Relaxed structures: AlB2N2P

A uniaxial stress strained AlB2N2P along [001]. Positive strain is tensile. Indices refer to the conventional cell of the ordered crystal (I-4m2). The atoms and the rest of the lattice relaxed, so that the only stress is the imposed one.

AlB2N2P (I-4m2), relaxed in MS2 (VASP):
{"group": "I-4m2", "cell": {"a": 2.977, "c": 12.607}, "sites": [["Al", "2a", 0, 0, 0], ["B", "4e", 0, 0, 0.3435], ["N", "4f", 0, 0.5, 0.0884], ["P", "2d", 0, 0.5, 0.75]]}

AlB2N2P (I-4m2), -1.5% uniaxial strain along [001], relaxed in r2SCAN (VASP):
{"group": "I-4m2", "cell": {"a": 2.992, "c": 12.443}, "sites": [["Al", "2a", 0, 0, 0], ["B", "4e", 0, 0, 0.3442], ["N", "4f", 0, 0.5, 0.0878], ["P", "2d", 0, 0.5, 0.75]]}

AlB2N2P (I-4m2), -1.5% uniaxial strain along [001], relaxed in PBEsol (Quantum ESPRESSO):
{"group": "I-4m2", "cell": {"a": 2.982, "c": 12.474}, "sites": [["Al", "2a", 0, 0, 0], ["B", "4e", 0, 0, 0.3448], ["N", "4f", 0, 0.5, 0.0889], ["P", "2d", 0, 0.5, 0.75]]}

AlB2N2P (I-4m2), -1.5% uniaxial strain along [001], relaxed in MS2 (VASP):
{"group": "I-4m2", "cell": {"a": 2.989, "c": 12.418}, "sites": [["Al", "2a", 0, 0, 0], ["B", "4e", 0, 0, 0.3437], ["N", "4f", 0, 0.5, 0.0881], ["P", "2d", 0, 0.5, 0.75]]}

AlB2N2P (I-4m2), +1.5% uniaxial strain along [001], relaxed in r2SCAN (VASP):
{"group": "I-4m2", "cell": {"a": 2.969, "c": 12.822}, "sites": [["Al", "2a", 0, 0, 0], ["B", "4e", 0, 0, 0.3438], ["N", "4f", 0, 0.5, 0.0883], ["P", "2d", 0, 0.5, 0.75]]}

AlB2N2P (I-4m2), +1.5% uniaxial strain along [001], relaxed in PBEsol (Quantum ESPRESSO):
{"group": "I-4m2", "cell": {"a": 2.958, "c": 12.854}, "sites": [["Al", "2a", 0, 0, 0], ["B", "4e", 0, 0, 0.3443], ["N", "4f", 0, 0.5, 0.0895], ["P", "2d", 0, 0.5, 0.75]]}

AlB2N2P (I-4m2), +1.5% uniaxial strain along [001], relaxed in MS2 (VASP):
{"group": "I-4m2", "cell": {"a": 2.965, "c": 12.796}, "sites": [["Al", "2a", 0, 0, 0], ["B", "4e", 0, 0, 0.3433], ["N", "4f", 0, 0.5, 0.0887], ["P", "2d", 0, 0.5, 0.75]]}

AlB2N2P (I-4m2), +3% uniaxial strain along [001], relaxed in r2SCAN (VASP):
{"group": "I-4m2", "cell": {"a": 2.959, "c": 13.011}, "sites": [["Al", "2a", 0, 0, 0], ["B", "4e", 0, 0, 0.3436], ["N", "4f", 0, 0.5, 0.0886], ["P", "2d", 0, 0.5, 0.75]]}

AlB2N2P (I-4m2), +3% uniaxial strain along [001], relaxed in PBEsol (Quantum ESPRESSO):
{"group": "I-4m2", "cell": {"a": 2.947, "c": 13.044}, "sites": [["Al", "2a", 0, 0, 0], ["B", "4e", 0, 0, 0.3441], ["N", "4f", 0, 0.5, 0.0897], ["P", "2d", 0, 0.5, 0.75]]}

AlB2N2P (I-4m2), +3% uniaxial strain along [001], relaxed in MS2 (VASP):
{"group": "I-4m2", "cell": {"a": 2.955, "c": 12.985}, "sites": [["Al", "2a", 0, 0, 0], ["B", "4e", 0, 0, 0.3431], ["N", "4f", 0, 0.5, 0.0889], ["P", "2d", 0, 0.5, 0.75]]}

AlB2N2P (I-4m2), +3% uniaxial strain along [001], other dimensions held, relaxed in r2SCAN (VASP):
{"group": "I-4m2", "cell": {"a": 2.981, "c": 13.011}, "sites": [["Al", "2a", 0, 0, 0], ["B", "4e", 0, 0, 0.3434], ["N", "4f", 0, 0.5, 0.0884], ["P", "2d", 0, 0.5, 0.75]]}

AlB2N2P (I-4m2), +3% uniaxial strain along [001], other dimensions held, relaxed in PBEsol (Quantum ESPRESSO):
{"group": "I-4m2", "cell": {"a": 2.97, "c": 13.044}, "sites": [["Al", "2a", 0, 0, 0], ["B", "4e", 0, 0, 0.344], ["N", "4f", 0, 0.5, 0.0895], ["P", "2d", 0, 0.5, 0.75]]}

AlB2N2P (I-4m2), +3% uniaxial strain along [001], other dimensions held, relaxed in MS2 (VASP):
{"group": "I-4m2", "cell": {"a": 2.977, "c": 12.985}, "sites": [["Al", "2a", 0, 0, 0], ["B", "4e", 0, 0, 0.3429], ["N", "4f", 0, 0.5, 0.0887], ["P", "2d", 0, 0.5, 0.75]]}
